Relaxed structures: PtNi3Ge2Si2

One point defect at a time was put into PtNi3Ge2Si2: Si-on-Ni antisite (site 1 of 3); Pt interstitial. The perfect cell has 32 atoms. Its lattice was held, and the atoms relaxed.

A neutral Si-on-Ni antisite (site 1 of 3) in PtNi3Ge2Si2 (Pm), 32-atom cell, relaxed in PBE:
32
Lattice="-5.4027 0 5.8413 5.4439 0 5.8793 -5.4233 6.9426 -0.019" pbc="T T T"
Ni -2.782 1.744 1.841
Ni -2.762 5.298 1.89
Si 0.87 0 2.366
Si -4.328 3.482 2.498
Ge -1.047 1.739 3.478
Ge -6.471 5.204 3.459
Ge -0.972 5.153 3.507
Ni -2.727 0 4.023
Si 2.572 0 3.99
Ni -2.706 3.463 4.049
Ni 0.157 0 4.659
Ni 0.13 3.418 4.717
Ni -5.294 3.525 4.698
Si -3.672 1.74 5.233
Si 1.787 1.814 5.374
Si -3.636 5.128 5.355
Ge -1.758 0 6.244
Ge -1.794 3.418 6.315
Ge -7.218 3.524 6.296
Ge 3.685 0 6.367
Pt -5.343 1.818 6.908
Pt 0.08 5.125 6.927
Pt 0.064 1.719 6.985
Pt -5.36 5.223 6.966
Ni -2.761 5.198 7.702
Ni -2.741 1.644 7.751
Si 1.057 0 8.391
Si -4.308 3.461 8.359
Ge -0.951 1.79 9.367
Ni -2.685 3.479 9.91
Ni 0.145 0 10.583
Si -3.651 5.202 11.093

A neutral Pt interstitial in PtNi3Ge2Si2 (Pm), 32-atom cell, relaxed in PBE:
33
Lattice="-5.4027 0 5.8413 5.4439 0 5.8793 -5.4233 6.9426 -0.019" pbc="T T T"
Ni -2.728 5.183 1.749
Ni -2.732 1.784 1.874
Si 1.014 0 2.33
Si -4.305 3.457 2.447
Ge -0.985 1.767 3.416
Ge -6.408 5.175 3.397
Ge -0.964 5.176 3.397
Pt 2.706 0 3.92
Ni -2.671 0 3.978
Ni -2.659 3.443 3.96
Ni 0.009 0 4.569
Ni -5.288 3.441 4.615
Ni 0.135 3.501 4.634
Si -3.738 5.053 5.133
Si -3.602 1.729 5.183
Si 1.685 1.889 5.152
Ge -1.736 0 6.236
Ge -7.207 3.423 6.207
Ge -1.784 3.519 6.226
Ni 1.73 0 6.322
Ge 3.938 0 6.385
Pt -5.273 1.817 6.862
Pt 0.02 1.84 6.906
Pt -5.403 5.102 6.887
Pt 0.15 5.126 6.881
Ni -2.707 1.76 7.61
Ni -2.711 5.158 7.735
Si -4.285 3.486 8.307
Si 1.049 0 8.4
Ge -0.944 1.766 9.257
Ni -2.638 3.5 9.821
Ni 0.194 0 10.526
Si -3.582 5.214 11.044
